Orthorhombic HfZr2SiO8 from first principles

HfZr2SiO8 was derived from HfZr2TiO8 (C222; itself made from TiO2 by substitution) by replacing Ti by Si.

VASP relaxed the cell in PBEsol, with PBE PAW potentials (O, Si, Zr_sv, Hf_pv), a 520 eV cutoff, Gaussian smearing of 0.1 eV. A copy was also relaxed with the machine-learned potential MACE-MPA-0.

Computing times, on virtual CPUs of a shared server
Method | k-points | One run
PBEsol (VASP) | 7×7×6 | 2.2 min on 4 CPUs
MACE-MPA-0 | n/a | under 1 s on 1 CPU
One run is the wall time to compute the 12-atom cell from scratch, at fixed geometry with those k-points, plus any analysis of its bands, orbitals and charges, which differs between methods.

The crystal is orthorhombic (C222). Its primitive cell in POSCAR format:
HfZr2SiO8
1.0
2.7215 -5.0731 0
2.7215 5.0731 0
0 0 5.4686
O Si Zr Hf
8 1 2 1
Direct
0.7991 0.2009 0.5
0.7688 0.7035 0.7676
0.2009 0.7991 0.5
0.2312 0.2965 0.7676
0.3206 0.6794 0
0.2965 0.2312 0.2324
0.6794 0.3206 0
0.7035 0.7688 0.2324
0.5 0.5 0
0 0.5 0.7592
0.5 0 0.2408
0 0 0.5

Hf has 6 O at 2.04 to 2.08 Å; Zr has 6 O at 2.02 to 2.21 Å; Si has 6 O at 1.82 to 1.84 Å.

Property | PBEsol | MACE-MPA-0
Band gap (eV) | 3.44 | n/a
Formation energy (eV/atom) | −3.272 | n/a
Volume per atom (Å³) | 12.58 | 13.08
Bulk modulus (GPa) | n/a | 177
Harmonic-mean electron mass (m_e) | 0.866 | n/a

In PBEsol the gap is direct; the valence edge is mainly O p; the conduction edge is mainly Zr d.

At 0 K, MACE-MPA-0 finds no imaginary vibration at the zone centre.